Computed properties of CrPt5 (Cm)

This crystal was modelled from CrRh5 (Cm) by replacing Rh by Pt.

PBEsol: plane-wave DFT (VASP), gave the structure
PET-OMat-S: machine-learned potential, relaxed for itself
r2SCAN: meta-GGA DFT (VASP), at the PBEsol geometry
MS-PBEl: meta-GGA DFT (VASP), at the PBEsol geometry

Computing times, on virtual CPUs of a shared Intel Xeon server
Method | k-points | One run
PBEsol (VASP) | 14×14×6 | not given
r2SCAN (VASP) | 14×14×6 | not given
MS-PBEl (VASP) | 14×14×6 | not given
PET-OMat-S | n/a | under 1 s on 1 CPU
PBEsol+DMFT (w2dynamics) | 14×14×6 | 13 min on 8 CPUs
One run is the wall time to compute the 6-atom cell from scratch, at fixed geometry with those k-points, plus any analysis of its bands, orbitals and charges, which differs between methods. DMFT's k-points and times are for primitive cells, which can have fewer atoms, and one run covers its bands and all the iterations of its loop.

MS-PBEl is a meta-GGA “made simple”, meant for molecules on metals. The density of states is a broadened average over interpolated bands, and can be 20% or more from the value at the Fermi level itself. The spins were started parallel, and another order may lie lower.

Property | Method and value
Formation energy (eV/atom) | PBEsol gives −0.061, PET-OMat-S gives −0.100
Spin moment per atom (μB) | PBEsol gives 0.35, r2SCAN gives 0.50, MS-PBEl gives 0.46
Volume per atom (Å³) | PBEsol gives 14.62, PET-OMat-S gives 15.22
Bulk modulus (GPa) | PET-OMat-S gives 199
Density of states within 0.4 eV of E_F (states/eV per atom) | PBEsol gives 1.31, r2SCAN gives 1.12, MS-PBEl gives 1.08

It has no band gap in PBEsol, and the states at the Fermi level are mainly Pt d and Cr d. Dynamical mean-field theory (PBEsol+DMFT in w2dynamics; U = 4.5 eV and J = 0.7 eV on Cr d) describes the paramagnet at 600 K. Such results depend on U and J. The paramagnet is a bad metal, in which d electrons of Cr scatter too strongly to form quasiparticles, so it has no mass enhancement. It has unscreened d moments of up to 3.0 μB.

At 0 K, PET-OMat-S finds no imaginary vibration in a supercell of 24 atoms.

The crystal is monoclinic, Cm (No. 8), with a = 10.324 Å, b = 2.730 Å, c = 6.503 Å, β = 106.8°. Its sites are Cr 2a (0.0027, 0, 0.009); Pt 2a (0.0496, 0, 0.610), 2a (0.3413, 0, 0.694), 2a (0.3920, 0, 0.264), 2a (0.6665, 0, 0.334), 2a (0.7107, 0, 0.946).